Relaxed structures: Zr3SSe5

In Zr3SSe5, one Zr atom in 12 (site 1 of 3) was replaced by Y, Nb or Sn. All runs used one cell of 36 atoms, in which the atoms and the lattice relaxed.

Y substituting for Zr (site 1 of 3) in Zr3SSe5 (P3m1), 1 in 12, relaxed in r2SCAN+D3(BJ):
{"group": "P3m1", "cell": {"a": 7.586, "c": 18.064}, "sites": [["S", "1c", "2/3", "1/3", 0.919], ["S", "3d", 0.1764, 0.3528, 0.917], ["Se", "1b", "1/3", "2/3", 0.0841], ["Se", "1b", "1/3", "2/3", 0.4186], ["Se", "1b", "1/3", "2/3", 0.7555], ["Se", "1c", "2/3", "1/3", 0.2459], ["Se", "1c", "2/3", "1/3", 0.583], ["Se", "3d", 0.1665, 0.333, 0.5831], ["Se", "3d", 0.1668, 0.3335, 0.2457], ["Se", "3d", 0.3331, 0.1665, 0.4185], ["Se", "3d", 0.3336, 0.1668, 0.756], ["Se", "3d", 0.3442, 0.1721, 0.0837], ["Y", "1a", 0, 0, 0.9911], ["Zr", "1a", 0, 0, 0.3316], ["Zr", "1a", 0, 0, 0.6701], ["Zr", "3d", 0.0001, 0.5, 0.6697], ["Zr", "3d", 0.0004, 0.5002, 0.9948], ["Zr", "3d", 0.5, 0, 0.3319]]}

Y substituting for Zr (site 1 of 3) in Zr3SSe5 (P3m1), 1 in 12, relaxed in rVV10:
{"group": "P3m1", "cell": {"a": 7.658, "c": 18.125}, "sites": [["S", "1c", "2/3", "1/3", 0.918], ["S", "3d", 0.1762, 0.3524, 0.916], ["Se", "1b", "1/3", "2/3", 0.0852], ["Se", "1b", "1/3", "2/3", 0.4201], ["Se", "1b", "1/3", "2/3", 0.757], ["Se", "1c", "2/3", "1/3", 0.2445], ["Se", "1c", "2/3", "1/3", 0.5817], ["Se", "3d", 0.1665, 0.3329, 0.5818], ["Se", "3d", 0.1668, 0.3335, 0.2442], ["Se", "3d", 0.3331, 0.1665, 0.42], ["Se", "3d", 0.3337, 0.1668, 0.7576], ["Se", "3d", 0.3438, 0.1719, 0.0846], ["Y", "1a", 0, 0, 0.9905], ["Zr", "1a", 0, 0, 0.3316], ["Zr", "1a", 0, 0, 0.6704], ["Zr", "3d", 0.0001, 0.5, 0.6699], ["Zr", "3d", 0.0003, 0.5002, 0.9942], ["Zr", "3d", 0.5, 0, 0.332]]}

Y substituting for Zr (site 1 of 3) in Zr3SSe5 (P3m1), 1 in 12, relaxed in r2SCAN+rVV10:
{"group": "P3m1", "cell": {"a": 7.592, "c": 18.102}, "sites": [["S", "1c", "2/3", "1/3", 0.9191], ["S", "3d", 0.1764, 0.3528, 0.9171], ["Se", "1b", "1/3", "2/3", 0.0841], ["Se", "1b", "1/3", "2/3", 0.4185], ["Se", "1b", "1/3", "2/3", 0.7555], ["Se", "1c", "2/3", "1/3", 0.2459], ["Se", "1c", "2/3", "1/3", 0.5831], ["Se", "3d", 0.1665, 0.333, 0.5832], ["Se", "3d", 0.1668, 0.3335, 0.2456], ["Se", "3d", 0.3331, 0.1665, 0.4184], ["Se", "3d", 0.3336, 0.1668, 0.7559], ["Se", "3d", 0.3443, 0.1722, 0.0837], ["Y", "1a", 0, 0, 0.9912], ["Zr", "1a", 0, 0, 0.3315], ["Zr", "1a", 0, 0, 0.6701], ["Zr", "3d", 0.0001, 0.5, 0.6698], ["Zr", "3d", 0.0004, 0.5002, 0.9948], ["Zr", "3d", 0.5, 0, 0.3318]]}

Nb substituting for Zr (site 1 of 3) in Zr3SSe5 (P3m1), 1 in 12, relaxed in r2SCAN+D3(BJ):
{"group": "P3m1", "cell": {"a": 7.482, "c": 18.344}, "sites": [["Nb", "1a", 0, 0, 0.9974], ["S", "1c", "2/3", "1/3", 0.9177], ["S", "3d", 0.1606, 0.3212, 0.9196], ["Se", "1b", "1/3", "2/3", 0.0809], ["Se", "1b", "1/3", "2/3", 0.4184], ["Se", "1b", "1/3", "2/3", 0.7567], ["Se", "1c", "2/3", "1/3", 0.2454], ["Se", "1c", "2/3", "1/3", 0.5836], ["Se", "3d", 0.1666, 0.3331, 0.2455], ["Se", "3d", 0.1669, 0.3337, 0.5835], ["Se", "3d", 0.3274, 0.1637, 0.0812], ["Se", "3d", 0.3329, 0.1665, 0.7563], ["Se", "3d", 0.3336, 0.1668, 0.4185], ["Zr", "1a", 0, 0, 0.3322], ["Zr", "1a", 0, 0, 0.6697], ["Zr", "3d", 0, 0.5, 0.3319], ["Zr", "3d", 0.001, 0.5005, 0.9927], ["Zr", "3d", 0.5, 0, 0.6701]]}

Nb substituting for Zr (site 1 of 3) in Zr3SSe5 (P3m1), 1 in 12, relaxed in rVV10:
{"group": "P3m1", "cell": {"a": 7.555, "c": 18.376}, "sites": [["Nb", "1a", 0, 0, 0.9979], ["S", "1c", "2/3", "1/3", 0.9166], ["S", "3d", 0.1608, 0.3215, 0.9184], ["Se", "1b", "1/3", "2/3", 0.0821], ["Se", "1b", "1/3", "2/3", 0.4198], ["Se", "1b", "1/3", "2/3", 0.7584], ["Se", "1c", "2/3", "1/3", 0.2438], ["Se", "1c", "2/3", "1/3", 0.5823], ["Se", "3d", 0.1665, 0.3331, 0.2439], ["Se", "3d", 0.1669, 0.3338, 0.5821], ["Se", "3d", 0.3282, 0.1641, 0.0827], ["Se", "3d", 0.3328, 0.1664, 0.758], ["Se", "3d", 0.3336, 0.1668, 0.4199], ["Zr", "1a", 0, 0, 0.3322], ["Zr", "1a", 0, 0, 0.6698], ["Zr", "3d", 0.0016, 0.5008, 0.9918], ["Zr", "3d", 0.5, 0, 0.3319], ["Zr", "3d", 0.5, 0, 0.6703]]}

Nb substituting for Zr (site 1 of 3) in Zr3SSe5 (P3m1), 1 in 12, relaxed in r2SCAN+rVV10:
{"group": "P3m1", "cell": {"a": 7.489, "c": 18.396}, "sites": [["Nb", "1a", 0, 0, 0.9976], ["S", "1c", "2/3", "1/3", 0.9179], ["S", "3d", 0.1606, 0.3212, 0.9198], ["Se", "1b", "1/3", "2/3", 0.0808], ["Se", "1b", "1/3", "2/3", 0.4182], ["Se", "1b", "1/3", "2/3", 0.7565], ["Se", "1c", "2/3", "1/3", 0.2455], ["Se", "1c", "2/3", "1/3", 0.5837], ["Se", "3d", 0.1666, 0.3331, 0.2457], ["Se", "3d", 0.1669, 0.3337, 0.5836], ["Se", "3d", 0.3274, 0.1637, 0.0812], ["Se", "3d", 0.3329, 0.1665, 0.7561], ["Se", "3d", 0.3335, 0.1668, 0.4183], ["Zr", "1a", 0, 0, 0.3322], ["Zr", "1a", 0, 0, 0.6696], ["Zr", "3d", 0, 0.5, 0.3319], ["Zr", "3d", 0.0011, 0.5005, 0.9927], ["Zr", "3d", 0.5, 0, 0.67]]}

Sn substituting for Zr (site 1 of 3) in Zr3SSe5 (P3m1), 1 in 12, relaxed in r2SCAN+D3(BJ):
{"group": "P3m1", "cell": {"a": 7.552, "c": 18.318}, "sites": [["S", "1c", "2/3", "1/3", 0.9152], ["S", "3d", 0.1606, 0.3212, 0.9208], ["Se", "1b", "1/3", "2/3", 0.0767], ["Se", "1b", "1/3", "2/3", 0.4187], ["Se", "1b", "1/3", "2/3", 0.755], ["Se", "1c", "2/3", "1/3", 0.2474], ["Se", "1c", "2/3", "1/3", 0.5833], ["Se", "3d", 0.1669, 0.3338, 0.5832], ["Se", "3d", 0.167, 0.334, 0.2469], ["Se", "3d", 0.3328, 0.1664, 0.7545], ["Se", "3d", 0.3329, 0.1665, 0.4184], ["Se", "3d", 0.3517, 0.1758, 0.0829], ["Sn", "1a", 0, 0, 0.0111], ["Zr", "1a", 0, 0, 0.3322], ["Zr", "1a", 0, 0, 0.6686], ["Zr", "3d", 0.0002, 0.5001, 0.3328], ["Zr", "3d", 0.0035, 0.5018, 0.9885], ["Zr", "3d", 0.5001, 0.0002, 0.6692]]}

Sn substituting for Zr (site 1 of 3) in Zr3SSe5 (P3m1), 1 in 12, relaxed in rVV10:
{"group": "P3m1", "cell": {"a": 7.64, "c": 18.298}, "sites": [["S", "1c", "2/3", "1/3", 0.9133], ["S", "3d", 0.1613, 0.3227, 0.9196], ["Se", "1b", "1/3", "2/3", 0.0774], ["Se", "1b", "1/3", "2/3", 0.4203], ["Se", "1b", "1/3", "2/3", 0.7566], ["Se", "1c", "2/3", "1/3", 0.246], ["Se", "1c", "2/3", "1/3", 0.5819], ["Se", "3d", 0.1669, 0.3339, 0.5817], ["Se", "3d", 0.1672, 0.3344, 0.2451], ["Se", "3d", 0.3325, 0.1663, 0.7562], ["Se", "3d", 0.3326, 0.1663, 0.4198], ["Se", "3d", 0.3604, 0.1802, 0.0848], ["Sn", "1a", 0, 0, 0.017], ["Zr", "1a", 0, 0, 0.3316], ["Zr", "1a", 0, 0, 0.6686], ["Zr", "3d", 0.0003, 0.5002, 0.3329], ["Zr", "3d", 0.0055, 0.5027, 0.9863], ["Zr", "3d", 0.5001, 0.0002, 0.6695]]}

Sn substituting for Zr (site 1 of 3) in Zr3SSe5 (P3m1), 1 in 12, relaxed in r2SCAN+rVV10:
{"group": "P3m1", "cell": {"a": 7.559, "c": 18.356}, "sites": [["S", "1c", "2/3", "1/3", 0.9153], ["S", "3d", 0.1606, 0.3212, 0.9209], ["Se", "1b", "1/3", "2/3", 0.0767], ["Se", "1b", "1/3", "2/3", 0.4186], ["Se", "1b", "1/3", "2/3", 0.7549], ["Se", "1c", "2/3", "1/3", 0.2474], ["Se", "1c", "2/3", "1/3", 0.5834], ["Se", "3d", 0.1669, 0.3338, 0.5832], ["Se", "3d", 0.167, 0.334, 0.2469], ["Se", "3d", 0.3328, 0.1664, 0.7544], ["Se", "3d", 0.3329, 0.1665, 0.4183], ["Se", "3d", 0.3518, 0.1759, 0.0829], ["Sn", "1a", 0, 0, 0.0113], ["Zr", "1a", 0, 0, 0.3322], ["Zr", "1a", 0, 0, 0.6686], ["Zr", "3d", 0.0002, 0.5001, 0.3328], ["Zr", "3d", 0.0035, 0.5018, 0.9886], ["Zr", "3d", 0.5001, 0.0002, 0.6692]]}
